Computed properties of MnPtNi2 (Pmmm)

The starting structure is that of NiPt (P4/mmm), with half of the Pt replaced by Mn in one ordered arrangement.

PBE: plane-wave DFT (Quantum ESPRESSO), gave the structure
PET-OMat-S: machine-learned potential, relaxed for itself
WC: all-electron DFT with the Wu-Cohen GGA (FLEUR), at the PBE geometry

Computing times, on virtual CPUs of a shared server
Method | k-points | One run
PBE (Quantum ESPRESSO) | 14×10×7 | 3.9 min on 16 CPUs
WC (FLEUR) | 14×10×7 | not given
PET-OMat-S | n/a | under 1 s on 1 CPU
One run is the wall time to compute the 4-atom cell from scratch, at fixed geometry with those k-points, plus any analysis of its bands, orbitals and charges, which differs between methods.

The density of states is a broadened average over interpolated bands, and can be 20% or more from the value at the Fermi level itself. The formation energy's elemental references include antiferromagnetic fcc Mn. The Fermi velocity is from interpolated bands, which at times puts it 10 to 20% too low. Bulk MnPtNi2 was computed with parallel spins. At its relaxed geometry under PBE, the lower of two antiparallel starts ends about 20 meV per magnetic atom higher, and no other order was tried. The k-mesh alone can make changes of about 3% in the density of states, so its trend here is hardly resolved.

The crystal is orthorhombic (Pmmm). Its primitive cell in POSCAR format:
MnPtNi2
1.0
0 2.6966 0
0 0 3.6342
5.2514 0 0
Mn Ni Pt
1 2 1
Direct
0 0 0
0.5 0.5 0.2458
0.5 0.5 0.7542
0 0 0.5

Property | PBE | PET-OMat-S | WC
Formation energy (eV/atom) | −0.143 | −0.138 | n/a
Spin moment per atom (μB) | 1.25 | n/a | 1.18
Volume per atom (Å³) | 12.87 | 12.70 | n/a
Bulk modulus (GPa) | n/a | 163 | n/a
Density of states at E_F (states/eV per atom) | 1.20 | n/a | 1.32
Mean Fermi velocity (10⁵ m/s) | 2.3 | n/a | 2.2

It has no band gap in PBE, and the states at the Fermi level are mainly Ni d and Pt d.

At 0 K, PET-OMat-S finds no imaginary vibration in a supercell of 64 atoms.